Relaxed structures: GaAl5P5As

In GaAl5P5As, one P atom in 10 (site 3 of 5) was replaced by Ge, Sn or Sb. All runs used one cell of 24 atoms, in which the atoms and the lattice relaxed.

Ge substituting for P (site 3 of 5) in GaAl5P5As (Pm), 1 in 10, relaxed in r2SCAN:
24
Lattice="-6.6944 -3.9213 -0.0186 6.6944 -3.9213 0.0186 0.0261 -3.9213 9.6673" pbc="T T T"
P -1.117 -5.882 0.814
As -4.461 -3.925 0.815
As 2.233 -3.918 0.834
Ge -1.062 -1.961 0.872
Al -1.112 -5.882 3.225
Al 2.242 -7.838 3.301
Al 5.583 -5.882 3.318
Al 2.242 -3.926 3.301
P -5.554 -5.882 4.044
P -2.214 -7.829 4.059
P 1.12 -5.882 4.067
P -2.214 -3.935 4.059
Al -2.217 -7.838 6.425
Ga -5.557 -5.882 6.395
Al -2.217 -3.926 6.425
Ga 1.122 -5.882 6.459
P 0.024 -7.863 7.22
P -3.327 -5.882 7.206
P 3.377 -5.882 7.239
P 0.024 -3.901 7.22
Al -0.03 -7.899 9.585
Al 6.664 -7.787 9.604
Al -3.315 -5.882 9.551
Al 3.41 -5.882 9.62

Ge substituting for P (site 3 of 5) in GaAl5P5As (Pm), 1 in 10, relaxed in PBEsol:
24
Lattice="-6.6792 -3.9131 -0.0181 6.6792 -3.9131 0.0181 0.0254 -3.9131 9.6599" pbc="T T T"
P -1.113 -5.87 0.815
As -4.454 -3.915 0.816
As 2.225 -3.911 0.834
Ge -1.055 -1.957 0.876
Al -1.109 -5.87 3.221
Al 2.235 -7.821 3.298
Al 5.567 -5.87 3.322
Al 2.235 -3.919 3.298
P -5.543 -5.87 4.042
P -2.209 -7.81 4.057
P 1.116 -5.87 4.07
P -2.209 -3.929 4.057
Al -2.212 -7.82 6.421
Ga -5.543 -5.87 6.387
Al -2.212 -3.919 6.421
Ga 1.118 -5.87 6.455
P 0.027 -7.848 7.21
P -3.323 -5.87 7.202
P 3.368 -5.87 7.231
P 0.027 -3.891 7.21
Al -3.3 -5.87 9.545
Al -0.033 -7.882 9.572
Al 6.647 -7.771 9.59
Al 3.402 -5.87 9.609

Ge substituting for P (site 3 of 5) in GaAl5P5As (Pm), 1 in 10, relaxed in r2SCAN+D3(BJ)-ATM:
24
Lattice="-6.6697 -3.9078 -0.0188 6.6697 -3.9078 0.0188 0.0264 -3.9078 9.6367" pbc="T T T"
P -1.113 -5.862 0.812
As -4.445 -3.911 0.813
As 2.224 -3.904 0.832
Ge -1.056 -1.954 0.871
Al -1.108 -5.862 3.215
Al 2.233 -7.81 3.29
Al 5.562 -5.862 3.309
Al 2.233 -3.913 3.29
P -2.205 -7.801 4.046
P -5.533 -5.862 4.031
P -2.205 -3.922 4.046
P 1.116 -5.862 4.055
Al -2.209 -7.811 6.404
Ga -5.536 -5.862 6.374
Ga 1.118 -5.862 6.438
Al -2.209 -3.912 6.404
P 0.025 -7.836 7.196
P -3.314 -5.862 7.184
P 3.365 -5.862 7.216
P 0.025 -3.888 7.196
Al -3.301 -5.862 9.521
Al -0.03 -7.872 9.554
Al 6.639 -7.76 9.572
Al 3.397 -5.862 9.589

Sn substituting for P (site 3 of 5) in GaAl5P5As (Pm), 1 in 10, relaxed in r2SCAN:
24
Lattice="-6.727 -3.9475 -0.0185 6.727 -3.9475 0.0185 0.0263 -3.9475 9.7419" pbc="T T T"
P -1.126 -5.921 0.822
As -4.48 -3.96 0.824
As 2.247 -3.935 0.842
Sn -1.067 -1.974 0.891
Al 2.251 -7.884 3.325
Al -1.113 -5.921 3.259
Al 2.251 -3.958 3.325
Al 5.597 -5.921 3.479
P -2.238 -7.862 4.125
P -5.566 -5.921 4.063
P 1.128 -5.921 4.1
P -2.238 -3.98 4.125
Ga -5.566 -5.921 6.401
Al -2.232 -7.882 6.495
Ga 1.133 -5.921 6.509
Al -2.232 -3.96 6.495
P 0.038 -7.933 7.241
P 0.038 -3.91 7.241
P -3.357 -5.921 7.258
P 3.397 -5.921 7.298
Al 0.019 -11.7 9.606
Al 3.285 -9.869 9.608
Al 0.019 -8.038 9.606
Al 3.429 -5.921 9.687

Sn substituting for P (site 3 of 5) in GaAl5P5As (Pm), 1 in 10, relaxed in PBEsol:
24
Lattice="-6.706 -3.9398 -0.0188 6.706 -3.9398 0.0188 0.0268 -3.9398 9.7328" pbc="T T T"
P -1.123 -5.91 0.825
As -4.469 -3.954 0.826
As 2.237 -3.926 0.844
Sn -1.057 -1.97 0.898
Al 2.242 -7.867 3.322
Al -1.109 -5.91 3.252
Al 2.242 -3.952 3.322
Al 5.574 -5.91 3.485
P -2.232 -7.842 4.122
P -5.549 -5.91 4.057
P 1.123 -5.91 4.103
P -2.232 -3.977 4.122
Ga -5.544 -5.91 6.389
Al -2.224 -7.865 6.491
Ga 1.129 -5.91 6.505
Al -2.224 -3.955 6.491
P 0.043 -7.919 7.228
P 0.043 -3.9 7.228
P -3.347 -5.91 7.253
P 3.387 -5.91 7.287
Al 0.016 -11.676 9.59
Al 3.28 -9.849 9.602
Al 0.016 -8.023 9.59
Al 3.42 -5.91 9.673

Sn substituting for P (site 3 of 5) in GaAl5P5As (Pm), 1 in 10, relaxed in r2SCAN+D3(BJ)-ATM:
24
Lattice="-6.7005 -3.9341 -0.0189 6.7005 -3.9341 0.0189 0.0269 -3.9341 9.709" pbc="T T T"
P -1.122 -5.901 0.821
As -4.463 -3.946 0.822
As 2.238 -3.922 0.84
Sn -1.06 -1.967 0.89
Al -1.109 -5.901 3.247
Al 2.242 -7.857 3.313
Al 2.242 -3.945 3.313
Al 5.574 -5.901 3.47
P -5.544 -5.901 4.048
P -2.23 -7.834 4.111
P 1.123 -5.901 4.087
P -2.23 -3.968 4.111
Ga -5.543 -5.901 6.378
Al -2.223 -7.856 6.473
Ga 1.129 -5.901 6.487
Al -2.223 -3.947 6.473
P 0.039 -7.906 7.216
P -3.343 -5.901 7.234
P 0.039 -3.896 7.216
P 3.384 -5.901 7.273
Al 0.019 -11.659 9.573
Al 3.274 -9.835 9.577
Al 0.019 -8.011 9.573
Al 3.416 -5.901 9.654

Sb substituting for P (site 3 of 5) in GaAl5P5As (Pm), 1 in 10, relaxed in r2SCAN:
24
Lattice="-6.8138 -3.935 -0.0007 6.8138 -3.935 0.0007 0.001 -3.935 9.6429" pbc="T T T"
P -1.139 -5.902 0.805
As -4.542 -3.945 0.814
As 2.271 -3.925 0.815
Sb -1.131 -1.967 0.817
Al -1.128 -5.902 3.222
Al 2.271 -7.859 3.277
Al 2.271 -3.946 3.277
Al 5.669 -5.902 3.41
P -5.66 -5.902 4.032
P 1.128 -5.902 4.049
P -2.278 -7.843 4.063
P -2.278 -3.962 4.063
Al -2.275 -7.857 6.438
Ga -5.662 -5.902 6.38
Ga 1.133 -5.902 6.447
Al -2.275 -3.947 6.438
P 0.008 -7.896 7.183
P -3.425 -5.902 7.195
P 3.417 -5.902 7.207
P 0.008 -3.908 7.183
Al 3.303 -9.837 9.549
Al 0.031 -11.679 9.552
Al -3.363 -9.837 9.59
Al 0.031 -7.996 9.552

Sb substituting for P (site 3 of 5) in GaAl5P5As (Pm), 1 in 10, relaxed in PBEsol:
24
Lattice="-6.8017 -3.9276 -0.0006 6.8017 -3.9276 0.0006 0.0008 -3.9276 9.627" pbc="T T T"
P -1.138 -5.891 0.806
As -4.535 -3.94 0.816
As 2.267 -3.915 0.817
Sb -1.128 -1.964 0.816
Al -1.125 -5.891 3.216
Al 2.267 -7.843 3.275
Al 2.267 -3.94 3.275
Al 5.657 -5.891 3.407
P -5.65 -5.891 4.024
P 1.125 -5.891 4.048
P -2.274 -7.825 4.057
P -2.274 -3.957 4.057
Al -2.27 -7.841 6.429
Ga -5.652 -5.891 6.366
Ga 1.13 -5.891 6.439
Al -2.27 -3.941 6.429
P 0.01 -7.883 7.167
P -3.422 -5.891 7.181
P 3.409 -5.891 7.19
P 0.01 -3.9 7.167
Al 0.03 -11.655 9.533
Al 3.294 -9.819 9.532
Al 0.03 -7.983 9.533
Al -3.355 -9.819 9.57

Sb substituting for P (site 3 of 5) in GaAl5P5As (Pm), 1 in 10, relaxed in r2SCAN+D3(BJ)-ATM:
24
Lattice="-6.7901 -3.9212 -0.0007 6.7901 -3.9212 0.0007 0.001 -3.9212 9.6099" pbc="T T T"
P -1.136 -5.882 0.804
As -4.527 -3.932 0.813
As 2.264 -3.911 0.813
Sb -1.127 -1.961 0.814
Al -1.124 -5.882 3.211
Al 2.263 -7.831 3.266
Al 2.263 -3.932 3.266
Al 5.649 -5.882 3.399
P -2.27 -7.815 4.049
P -5.64 -5.882 4.017
P 1.124 -5.882 4.036
P -2.27 -3.949 4.049
Al -2.267 -7.83 6.416
Ga -5.642 -5.882 6.357
Ga 1.129 -5.882 6.425
Al -2.267 -3.934 6.416
P 0.008 -7.869 7.157
P -3.413 -5.882 7.17
P 3.405 -5.882 7.182
P 0.008 -3.895 7.157
Al 0.031 -11.638 9.518
Al 3.29 -9.803 9.516
Al 0.031 -7.969 9.518
Al -3.351 -9.803 9.557
